Relaxed structures: Ti4AlC2Sb

In Ti4AlC2Sb, every Sb atom was replaced by Sn or Bi. Each began in the structure of Ti4AlC2Sb, and the atoms and the lattice relaxed within its symmetry.

Ti4AlC2Sn (P-6m2), relaxed in PBEsol (VASP):
{"group": "P-6m2", "cell": {"a": 3.09, "c": 13.633}, "sites": [["Al", "1e", "2/3", "1/3", 0], ["C", "2g", 0, 0, 0.2472], ["Sn", "1d", "1/3", "2/3", 0.5], ["Ti", "2h", "1/3", "2/3", 0.1646], ["Ti", "2i", "2/3", "1/3", 0.3291]]}

Ti4AlC2Bi (P-6m2), held on the lattice of Ti4AlC2Sb, relaxed in PBEsol (VASP):
{"group": "P-6m2", "cell": {"a": 3.118, "c": 13.412}, "sites": [["Al", "1e", "2/3", "1/3", 0], ["Bi", "1d", "1/3", "2/3", 0.5], ["C", "2g", 0, 0, 0.2459], ["Ti", "2h", "1/3", "2/3", 0.1632], ["Ti", "2i", "2/3", "1/3", 0.3265]]}
